Crystal record: ZnCd4S3Te2 (P1)

ZnCd4S3Te2 was built from Zn5S3Se2 (C2; itself made from ZnS by substitution) by replacing Se by Te, then replacing 80% of the Zn by Cd in an ordered pattern.

Method
The geometry is from r2SCAN (our DFT code, 500 eV cutoff). Single-point runs followed with the hybrid HSE06 (our DFT code). Values from PBEsol (our DFT code) follow a separate relaxation.

Computing times, on virtual CPUs of a shared AMD EPYC server
Method | k-points | One run
r2SCAN (our DFT code) | 5×5×4 | 2.7 min on 2 CPUs
PBEsol (our DFT code) | 5×5×4 | 3.5 min on 1 CPU
GLLB-SC (GPAW) | 5×5×4 | not given
HSE06 (our DFT code) | 3×3×2 | 2.2 min on 1 CPU
DD-r2SCANH+SOC (our DFT code) | 3×3×2 | 6.2 min on 6 CPUs
One run is the wall time to compute the 10-atom cell from scratch, at fixed geometry with those k-points, plus any analysis of its bands, orbitals and charges, which differs between methods. One run of DD-r2SCANH+SOC (our DFT code) leaves out the run for its permittivity.

Spin-orbit coupling is left out of the properties listed below, though the crystal holds Te. The formation energy's elemental references include the S8 molecule.

Structure
Triclinic, P1 (No. 1), with a = 6.042 Å, b = 7.350 Å, c = 7.403 Å, α = 80.4°, β = 66.3°, γ = 66.1°
S (0.843, 0.901, 0.674), (0.466, 0.080, 0.317), (0.657, 0.519, 0.498)
Cd (0.593, 0.386, 0.230), (0.203, 0.622, 0.769), (0.454, 0.990, 0.002), (0.994, 0.195, 0.573)
Zn (0.764, 0.806, 0.422)
Te (0.219, 0.707, 0.121), (0.057, 0.293, 0.895)

Zn has 3 S at 2.36 to 2.37 and 1 Te at 2.66 Å.

Properties
Property | r2SCAN | HSE06 | PBEsol
Band gap (eV) | 1.29 | 1.73 | 0.78
Formation energy (eV/atom) | −0.712 | n/a | −0.536
Volume per atom (Å³) | 27.52 | n/a | 26.77
Bulk modulus (GPa) | n/a | n/a | 54
Harmonic-mean electron mass (m_e) | 0.124 | n/a | 0.087
Harmonic-mean hole mass (m_e) | 0.32 | n/a | 0.22

In r2SCAN the gap is direct; the valence edge is mainly Te p and S p.

Stability
At 0 K, r2SCAN finds no imaginary vibration at the zone centre. Its r2SCAN energy of mixing from Zn5S3Te2 and Cd5S3Te2 in the C2 structure is +4 meV/atom.